Relaxed structures: WVO4

Films of WVO4 with (100) faces were cut to different thicknesses. Each has the bulk's composition, and bare surfaces. Indices refer to the conventional cell of the ordered crystal (Cmmm). On the tetragonal axes of the simpler crystal in which V and W aren't told apart, (100) is of the type {110}. The in-plane lattice was held at the bulk's, and all atoms relaxed.

The (100) surface of WVO4 (Cmmm), 6.6 Å film, spin-polarized, relaxed in PBE (Quantum ESPRESSO):
12
Lattice="6.8476 0 0 0 2.8567 0 0 0 19.0828" pbc="T T F"
O 3.424 1.428 6.407
V 3.424 0 7.433
O 1.313 0 7.652
O 5.534 0 7.652
W 0 1.428 8.218
O 3.424 1.428 9.034
O 0 1.428 10.048
W 3.424 1.428 10.864
O 2.111 0 11.431
O 4.737 0 11.431
V 0 0 11.649
O 0 1.428 12.675

The (100) surface of WVO4 (Cmmm), 10.0 Å film, spin-polarized, relaxed in PBE (Quantum ESPRESSO):
18
Lattice="6.8476 0 0 0 2.8567 0 0 0 22.4047" pbc="T T F"
O 3.424 1.428 6.627
O 1.319 0 7.514
O 5.529 0 7.514
V 3.424 0 7.673
W 0 1.428 8.006
O 3.424 1.428 9.224
O 0 1.428 9.828
V 0 0 11.202
O 1.98 0 11.202
O 4.867 0 11.202
W 3.424 1.428 11.202
O 0 1.428 12.577
O 3.424 1.428 13.181
W 0 1.428 14.399
V 3.424 0 14.732
O 1.319 0 14.89
O 5.529 0 14.89
O 3.424 1.428 15.778

The (100) surface of WVO4 (Cmmm), 13.3 Å film, spin-polarized, relaxed in PBE (Quantum ESPRESSO):
24
Lattice="6.8476 0 0 0 2.8567 0 0 0 25.7267" pbc="T T F"
O 3.424 1.428 6.466
V 3.424 0 7.505
O 1.316 0 7.592
O 5.531 0 7.592
W 0 1.428 8.126
O 3.424 1.428 9.065
O 0 1.428 9.938
W 3.424 1.428 10.963
O 1.99 0 11.15
O 4.858 0 11.15
V 0 0 11.443
O 0 1.428 12.719
O 3.424 1.428 13.007
V 3.424 0 14.283
O 1.434 0 14.577
O 5.414 0 14.577
W 0 1.428 14.763
O 3.424 1.428 15.788
O 0 1.428 16.662
W 3.424 1.428 17.6
O 2.108 0 18.135
O 4.74 0 18.135
V 0 0 18.221
O 0 1.428 19.261
